Relaxed structures: TaW3Mo4Ru4Pt4

Biaxial strain was applied to TaW3Mo4Ru4Pt4 in the (001) plane. Positive strain is tensile. Indices refer to the conventional cell of the ordered crystal (Immm). The atoms and the rest of the lattice relaxed, so that the only stress is the imposed one.

TaW3Mo4Ru4Pt4 (Immm), -1.5% biaxial strain in the (001) plane, relaxed in r2SCAN:
{"group": "Immm", "cell": {"a": 7.706, "b": 7.712, "c": 7.935}, "sites": [["Mo", "8n", 0.2458, 0.2465, 0.5], ["Pt", "8m", 0.2495, 0.5, 0.2502], ["Ru", "8l", 0, 0.2521, 0.2527], ["Ta", "2a", 0, 0, 0], ["W", "2b", 0, 0.5, 0.5], ["W", "2c", 0, 0, 0.5], ["W", "2d", 0, 0.5, 0]]}

TaW3Mo4Ru4Pt4 (Immm), -1.5% biaxial strain in the (001) plane, relaxed in PBEsol:
{"group": "Immm", "cell": {"a": 7.668, "b": 7.669, "c": 7.905}, "sites": [["Mo", "8n", 0.2469, 0.2463, 0.5], ["Pt", "8l", 0, 0.2506, 0.2502], ["Ru", "8m", 0.2481, 0.5, 0.2473], ["Ta", "2a", 0, 0, 0], ["W", "2b", 0, 0.5, 0.5], ["W", "2c", 0, 0, 0.5], ["W", "2d", 0, 0.5, 0]]}

TaW3Mo4Ru4Pt4 (Immm), -1.5% biaxial strain in the (001) plane, relaxed in HSE06:
{"group": "Immm", "cell": {"a": 7.677, "b": 7.681, "c": 7.887}, "sites": [["Mo", "8n", 0.2452, 0.2464, 0.5], ["Pt", "8m", 0.2494, 0.5, 0.2503], ["Ru", "8l", 0, 0.2521, 0.2528], ["Ta", "2a", 0, 0, 0], ["W", "2b", 0, 0.5, 0.5], ["W", "2c", 0, 0, 0.5], ["W", "2d", 0, 0.5, 0]]}

TaW3Mo4Ru4Pt4 (Immm), -3% biaxial strain in the (001) plane, relaxed in r2SCAN:
{"group": "Immm", "cell": {"a": 7.589, "b": 7.594, "c": 8.047}, "sites": [["Mo", "8n", 0.2465, 0.2468, 0.5], ["Pt", "8m", 0.2497, 0.5, 0.25], ["Ru", "8l", 0, 0.2519, 0.2537], ["Ta", "2a", 0, 0, 0], ["W", "2b", 0, 0.5, 0.5], ["W", "2c", 0, 0, 0.5], ["W", "2d", 0, 0.5, 0]]}

TaW3Mo4Ru4Pt4 (Immm), -3% biaxial strain in the (001) plane, relaxed in PBEsol:
{"group": "Immm", "cell": {"a": 7.551, "b": 7.553, "c": 8.017}, "sites": [["Mo", "8n", 0.2472, 0.247, 0.5], ["Pt", "8l", 0, 0.2505, 0.2504], ["Ru", "8m", 0.2484, 0.5, 0.2466], ["Ta", "2a", 0, 0, 0], ["W", "2b", 0, 0.5, 0.5], ["W", "2c", 0, 0, 0.5], ["W", "2d", 0, 0.5, 0]]}

TaW3Mo4Ru4Pt4 (Immm), -3% biaxial strain in the (001) plane, relaxed in HSE06:
{"group": "Immm", "cell": {"a": 7.56, "b": 7.564, "c": 7.994}, "sites": [["Mo", "8n", 0.2459, 0.2465, 0.5], ["Pt", "8m", 0.2497, 0.5, 0.2501], ["Ru", "8l", 0, 0.2519, 0.254], ["Ta", "2a", 0, 0, 0], ["W", "2b", 0, 0.5, 0.5], ["W", "2c", 0, 0, 0.5], ["W", "2d", 0, 0.5, 0]]}

TaW3Mo4Ru4Pt4 (Immm), -4.5% biaxial strain in the (001) plane, relaxed in r2SCAN:
{"group": "Immm", "cell": {"a": 7.472, "b": 7.477, "c": 8.168}, "sites": [["Mo", "8n", 0.2471, 0.247, 0.5], ["Pt", "8m", 0.2498, 0.5, 0.2497], ["Ru", "8l", 0, 0.2517, 0.2546], ["Ta", "2a", 0, 0, 0], ["W", "2b", 0, 0.5, 0.5], ["W", "2c", 0, 0, 0.5], ["W", "2d", 0, 0.5, 0]]}

TaW3Mo4Ru4Pt4 (Immm), -4.5% biaxial strain in the (001) plane, relaxed in PBEsol:
{"group": "Immm", "cell": {"a": 7.434, "b": 7.436, "c": 8.137}, "sites": [["Mo", "8n", 0.2475, 0.2474, 0.5], ["Pt", "8l", 0, 0.2503, 0.2507], ["Ru", "8m", 0.2485, 0.5, 0.2463], ["Ta", "2a", 0, 0, 0], ["W", "2b", 0, 0.5, 0.5], ["W", "2c", 0, 0, 0.5], ["W", "2d", 0, 0.5, 0]]}

TaW3Mo4Ru4Pt4 (Immm), -4.5% biaxial strain in the (001) plane, relaxed in HSE06:
{"group": "Immm", "cell": {"a": 7.443, "b": 7.447, "c": 8.099}, "sites": [["Mo", "8n", 0.2464, 0.2468, 0.5], ["Pt", "8m", 0.2497, 0.5, 0.2499], ["Ru", "8l", 0, 0.2517, 0.2554], ["Ta", "2a", 0, 0, 0], ["W", "2b", 0, 0.5, 0.5], ["W", "2c", 0, 0, 0.5], ["W", "2d", 0, 0.5, 0]]}

TaW3Mo4Ru4Pt4 (Immm), -4.5% biaxial strain in the (001) plane, other dimensions held, relaxed in r2SCAN:
{"group": "Immm", "cell": {"a": 7.472, "b": 7.477, "c": 7.83}, "sites": [["Mo", "8n", 0.2473, 0.2474, 0.5], ["Pt", "8m", 0.2497, 0.5, 0.25], ["Ru", "8l", 0, 0.2516, 0.2523], ["Ta", "2a", 0, 0, 0], ["W", "2b", 0, 0.5, 0.5], ["W", "2c", 0, 0, 0.5], ["W", "2d", 0, 0.5, 0]]}

TaW3Mo4Ru4Pt4 (Immm), -4.5% biaxial strain in the (001) plane, other dimensions held, relaxed in PBEsol:
{"group": "Immm", "cell": {"a": 7.434, "b": 7.436, "c": 7.797}, "sites": [["Mo", "8n", 0.2477, 0.2477, 0.5], ["Pt", "8l", 0, 0.2505, 0.2503], ["Ru", "8m", 0.2486, 0.5, 0.2478], ["Ta", "2a", 0, 0, 0], ["W", "2b", 0, 0.5, 0.5], ["W", "2c", 0, 0, 0.5], ["W", "2d", 0, 0.5, 0]]}

TaW3Mo4Ru4Pt4 (Immm), -4.5% biaxial strain in the (001) plane, other dimensions held, relaxed in HSE06:
{"group": "Immm", "cell": {"a": 7.443, "b": 7.447, "c": 7.79}, "sites": [["Mo", "8n", 0.2469, 0.2472, 0.5], ["Pt", "8m", 0.2496, 0.5, 0.2501], ["Ru", "8l", 0, 0.2516, 0.2525], ["Ta", "2a", 0, 0, 0], ["W", "2b", 0, 0.5, 0.5], ["W", "2c", 0, 0, 0.5], ["W", "2d", 0, 0.5, 0]]}
